Relaxed structures: RhCu

Biaxial strain was applied to RhCu in the (0001) plane. Positive strain is tensile. The atoms and the rest of the lattice relaxed, so that the only stress is the imposed one.

RhCu (P-6m2), spin-polarized, relaxed in SCAN (VASP):
{"group": "P-6m2", "cell": {"a": 2.621, "c": 4.264}, "sites": [["Cu", "1d", "1/3", "2/3", 0.5], ["Rh", "1a", 0, 0, 0]]}

RhCu (P-6m2), -2% biaxial strain in the (0001) plane, spin-polarized, relaxed in PBEsol (VASP):
{"group": "P-6m2", "cell": {"a": 2.571, "c": 4.325}, "sites": [["Cu", "1d", "1/3", "2/3", 0.5], ["Rh", "1a", 0, 0, 0]]}

RhCu (P-6m2), -2% biaxial strain in the (0001) plane, spin-polarized, relaxed in SCAN (VASP):
{"group": "P-6m2", "cell": {"a": 2.569, "c": 4.331}, "sites": [["Cu", "1d", "1/3", "2/3", 0.5], ["Rh", "1a", 0, 0, 0]]}

RhCu (P-6m2), -1% biaxial strain in the (0001) plane, spin-polarized, relaxed in PBEsol (VASP):
{"group": "P-6m2", "cell": {"a": 2.598, "c": 4.293}, "sites": [["Cu", "1d", "1/3", "2/3", 0.5], ["Rh", "1a", 0, 0, 0]]}

RhCu (P-6m2), -1% biaxial strain in the (0001) plane, spin-polarized, relaxed in SCAN (VASP):
{"group": "P-6m2", "cell": {"a": 2.595, "c": 4.299}, "sites": [["Cu", "1d", "1/3", "2/3", 0.5], ["Rh", "1a", 0, 0, 0]]}

RhCu (P-6m2), +1% biaxial strain in the (0001) plane, spin-polarized, relaxed in PBEsol (VASP):
{"group": "P-6m2", "cell": {"a": 2.65, "c": 4.229}, "sites": [["Cu", "1d", "1/3", "2/3", 0.5], ["Rh", "1a", 0, 0, 0]]}

RhCu (P-6m2), +1% biaxial strain in the (0001) plane, spin-polarized, relaxed in SCAN (VASP):
{"group": "P-6m2", "cell": {"a": 2.648, "c": 4.23}, "sites": [["Cu", "1d", "1/3", "2/3", 0.5], ["Rh", "1a", 0, 0, 0]]}

RhCu (P-6m2), +2% biaxial strain in the (0001) plane, spin-polarized, relaxed in PBEsol (VASP):
{"group": "P-6m2", "cell": {"a": 2.676, "c": 4.196}, "sites": [["Cu", "1d", "1/3", "2/3", 0.5], ["Rh", "1a", 0, 0, 0]]}

RhCu (P-6m2), +2% biaxial strain in the (0001) plane, spin-polarized, relaxed in SCAN (VASP):
{"group": "P-6m2", "cell": {"a": 2.674, "c": 4.197}, "sites": [["Cu", "1d", "1/3", "2/3", 0.5], ["Rh", "1a", 0, 0, 0]]}

RhCu (P-6m2), +2% biaxial strain in the (0001) plane, other dimensions held, spin-polarized, relaxed in PBEsol (VASP):
{"group": "P-6m2", "cell": {"a": 2.676, "c": 4.261}, "sites": [["Cu", "1d", "1/3", "2/3", 0.5], ["Rh", "1a", 0, 0, 0]]}

RhCu (P-6m2), +2% biaxial strain in the (0001) plane, other dimensions held, spin-polarized, relaxed in SCAN (VASP):
{"group": "P-6m2", "cell": {"a": 2.674, "c": 4.264}, "sites": [["Cu", "1d", "1/3", "2/3", 0.5], ["Rh", "1a", 0, 0, 0]]}
